Relaxed structures: BaCaF4

In BaCaF4, every Ca atom was replaced by Mg, Zn or Cd. Each began in the structure of BaCaF4, and the atoms and the lattice relaxed within its symmetry.

BaMgF4 (R-3m), unstable to distortion according to a learned potential, relaxed in PBEsol (GPAW):
{"group": "R-3m", "cell": {"a": 4.078, "c": 18.396}, "sites": [["Ba", "3b", 0, 0, 0.5], ["F", "6c", 0, 0, 0.1076], ["F", "6c", 0, 0, 0.3591], ["Mg", "3a", 0, 0, 0]]}

BaZnF4 (R-3m), unstable to distortion according to a learned potential, relaxed in PBEsol (GPAW):
{"group": "R-3m", "cell": {"a": 4.134, "c": 18.028}, "sites": [["Ba", "3b", 0, 0, 0.5], ["F", "6c", 0, 0, 0.109], ["F", "6c", 0, 0, 0.3572], ["Zn", "3a", 0, 0, 0]]}
